Relaxed structures: TiIrAl3

One point defect at a time was put into TiIrAl3: Ti vacancy; Ir-on-Ti antisite; B interstitial. The perfect cell has 30 atoms. Its lattice was held, and the atoms relaxed.

TiIrAl3 (Pm-3m), spin-polarized, relaxed in r2SCAN (VASP):
{"group": "Pm-3m", "cell": {"a": 6.128}, "sites": [["Al", "1b", 0.5, 0.5, 0.5], ["Al", "8g", 0.2235, 0.2235, 0.2235], ["Ir", "3d", 0, 0, 0.5], ["Ti", "3c", 0, 0.5, 0.5]]}

TiIrAl3 (Pm-3m), spin-polarized, relaxed in PBEsol (Quantum ESPRESSO):
{"group": "Pm-3m", "cell": {"a": 6.103}, "sites": [["Al", "1b", 0.5, 0.5, 0.5], ["Al", "8g", 0.2225, 0.2225, 0.2225], ["Ir", "3d", 0, 0, 0.5], ["Ti", "3c", 0, 0.5, 0.5]]}

A neutral Ti vacancy in TiIrAl3 (Pm-3m), 30-atom cell, spin-polarized, relaxed in r2SCAN (VASP):
{"group": "I4/mmm", "cell": {"a": 8.666, "c": 12.256}, "sites": [["Al", "4e", 0, 0, 0.2623], ["Al", "16n", 0, 0.256, 0.1106], ["Al", "16n", 0, 0.2864, 0.3897], ["Ir", "4d", 0, 0.5, 0.25], ["Ir", "8h", 0.2488, 0.2488, 0.5], ["Ti", "2b", 0, 0, 0.5], ["Ti", "8f", 0.25, 0.25, 0.25]]}

A neutral Ti vacancy in TiIrAl3 (Pm-3m), 30-atom cell, spin-polarized, relaxed in PBEsol (Quantum ESPRESSO):
{"group": "I4/mmm", "cell": {"a": 8.631, "c": 12.206}, "sites": [["Al", "4e", 0, 0, 0.2623], ["Al", "16n", 0, 0.255, 0.1112], ["Al", "16n", 0, 0.2876, 0.3907], ["Ir", "4d", 0, 0.5, 0.25], ["Ir", "8h", 0.2496, 0.2496, 0.5], ["Ti", "2b", 0, 0, 0.5], ["Ti", "8f", 0.25, 0.25, 0.25]]}

A neutral Ir-on-Ti antisite in TiIrAl3 (Pm-3m), 30-atom cell, spin-polarized, relaxed in r2SCAN (VASP):
{"group": "I4/mmm", "cell": {"a": 8.666, "c": 12.256}, "sites": [["Al", "4e", 0, 0, 0.2582], ["Al", "16n", 0, 0.2602, 0.1127], ["Al", "16n", 0, 0.2855, 0.39], ["Ir", "2a", 0, 0, 0], ["Ir", "4d", 0, 0.5, 0.25], ["Ir", "8h", 0.2497, 0.2497, 0.5], ["Ti", "2b", 0, 0, 0.5], ["Ti", "8f", 0.25, 0.25, 0.25]]}

A neutral Ir-on-Ti antisite in TiIrAl3 (Pm-3m), 30-atom cell, spin-polarized, relaxed in PBEsol (Quantum ESPRESSO):
{"group": "I4/mmm", "cell": {"a": 8.631, "c": 12.206}, "sites": [["Al", "4e", 0, 0, 0.2558], ["Al", "16n", 0, 0.2581, 0.1134], ["Al", "16n", 0, 0.2854, 0.3907], ["Ir", "2a", 0, 0, 0], ["Ir", "4d", 0, 0.5, 0.25], ["Ir", "8h", 0.2493, 0.2493, 0], ["Ti", "2b", 0, 0, 0.5], ["Ti", "8f", 0.25, 0.25, 0.25]]}

A neutral B interstitial in TiIrAl3 (Pm-3m), 30-atom cell, spin-polarized, relaxed in r2SCAN (VASP):
{"group": "Fm-3m", "cell": {"a": 12.256}, "sites": [["Al", "8c", 0.25, 0.25, 0.25], ["Al", "32f", 0.1117, 0.1117, 0.1117], ["Al", "32f", 0.1135, 0.1135, 0.3865], ["B", "4a", 0, 0, 0], ["Ir", "24e", 0, 0, 0.2522], ["Ti", "24d", 0, 0.25, 0.25]]}

A neutral B interstitial in TiIrAl3 (Pm-3m), 30-atom cell, spin-polarized, relaxed in PBEsol (Quantum ESPRESSO):
{"group": "Fm-3m", "cell": {"a": 12.206}, "sites": [["Al", "8c", 0.25, 0.25, 0.25], ["Al", "32f", 0.1115, 0.1115, 0.1115], ["Al", "32f", 0.112, 0.112, 0.388], ["B", "4a", 0, 0, 0], ["Ir", "24e", 0, 0, 0.2527], ["Ti", "24d", 0, 0.25, 0.25]]}
